Computed properties of In4P3Sb (I-42m)

The starting structure is that of InP (F-43m), with 1/4 of the P replaced by Sb in one ordered arrangement.

How was it computed?
The geometry is from PBEsol (VASP, 450 eV cutoff) under symmetry constraints. Single-point runs followed with the hybrid HSE06 (VASP). Values from the machine-learned potential MACE-MPA-0 follow a separate relaxation.

Computing times, on virtual CPUs of a shared server
Method | k-points | One run
PBEsol (VASP) | 6×6×6 | not given
r2SCAN (GPAW) | 6×6×6 | 8 min on 2 CPUs
HSE06 (VASP) | 3×3×3 | not given
MACE-MPA-0 | n/a | under 1 s on 1 CPU
One run is the wall time to compute the 8-atom cell from scratch, at fixed geometry with those k-points, plus any analysis of its bands, orbitals and charges, which differs between methods.

The formation energy's elemental references include orthorhombic P.

Where are the atoms?
The crystal is tetragonal (I-42m). Its primitive cell in POSCAR format:
In4P3Sb
1.0
-3.0203 3.0203 6.0205
3.0203 -3.0203 6.0205
3.0203 3.0203 -6.0205
P In Sb
3 4 1
Direct
0.5 0.5 0
0.75 0.25 0.5
0.25 0.75 0.5
0.8649 0.3974 0
0.3974 0.8649 0
0.6026 0.6026 0.4675
0.1351 0.1351 0.5325
0 0 0

What is known of its stability?
At 0 K, PBEsol finds no imaginary vibration at the zone centre.

What does the calculation predict?
Property | Method and value
Band gap (eV) | PBEsol gives 0.17, HSE06 gives 0.99
Formation energy (eV/atom) | PBEsol gives −0.145, MACE-MPA-0 gives −0.182
Volume per atom (Å³) | PBEsol gives 27.46, MACE-MPA-0 gives 28.65
Bulk modulus (GPa) | PBEsol gives 59, MACE-MPA-0 gives 60

The PBEsol gap is so narrow that the bands may be crossed or inverted.

What has been measured?
The measured band gap is 0.834 eV at 10 K (quoted by Talwar et al., 2023; on samples of about this composition whose sites are disordered), while HSE06 gives 0.99 eV.